Monoclinic MnIrO4 from first principles

MnIrO4 was modelled from MnCoO4 (P21) by replacing Co by Ir, then relaxing it anew from a structure of space group C2/m.

Our DFT code relaxed the cell in rVV10, with our DFT code's soft PAW datasets, plane waves to 420 eV, Gaussian smearing of 0.1 eV. That geometry also served for LDA (VASP).

Computing times, on virtual CPUs of a shared AMD EPYC server
Method | k-points | One run
rVV10 (our DFT code) | 12×8×12 | 1.8 min on 1 CPU
LDA (VASP) | 12×8×12 | not given
MS-B86bl (VASP) | 12×8×12 | not given
HSE06+D3(BJ) (VASP) | 7×4×7 | not given
PBEsol+DMFT (w2dynamics) | 12×8×12 | not given
One run is the wall time to compute the 6-atom cell from scratch, at fixed geometry with those k-points, plus any analysis of its bands, orbitals and charges, which differs between methods. DMFT's k-points and times are for primitive cells, which can have fewer atoms, and one run covers its bands and all the iterations of its loop.

The cell's proportions changed by 25% as it relaxed. rVV10 often misses the gap of magnetic compounds like this one. The formation energy's elemental references include antiferromagnetic fcc Mn. The density of states is a broadened average over interpolated bands, and can be 20% or more from the value at the Fermi level itself. Bulk MnIrO4 (C2/m) was computed with parallel spins. At its relaxed geometry under rVV10, one antiparallel start ends about 30 meV per magnetic atom higher, and no other order was tried. The geometry comes from the rVV10 functional, which tends to make lattice constants too large, by up to about 3%. The k-mesh alone can make changes of about 3% in the density of states, so its trend here is hardly resolved.

The crystal is monoclinic (C2/m). Its primitive cell in POSCAR format:
MnIrO4
1.0
0 3.0464 0
-2.2537 0 4.7094
4.9907 -1.5232 -0.4737
O Mn Ir
4 1 1
Direct
0.1103 0.4545 0.2206
0.8897 0.5455 0.7794
0.3887 0.069 0.7775
0.6113 0.931 0.2225
0.5 0.5 0
0 0 0

Method | Formation energy (eV/atom) | Spin moment per atom (μB) | Volume per atom (Å³) | Density of states at E_F (states/eV per atom)
rVV10 | −1.215 | 0.36 | 11.39 | 0.48
LDA | n/a | 0.39 | n/a | 0.54

It has no band gap in rVV10, and the states at the Fermi level are mainly Ir d and O p. The hybrid HSE06+D3(BJ) in our DFT code has no result, as its electronic state failed the program's own checks. Dynamical mean-field theory (PBEsol+DMFT in w2dynamics; U = 6.8 eV and J = 0.76 eV on Mn d; a static U of 8 eV on O p) describes the paramagnet at 600 K. Such results depend on U and J, and some true Mott insulators stay metals. The paramagnet is a metal whose carriers scatter off the localised d electrons of Mn, so no mass enhancement is given. It has unscreened d moments of up to 3.1 μB.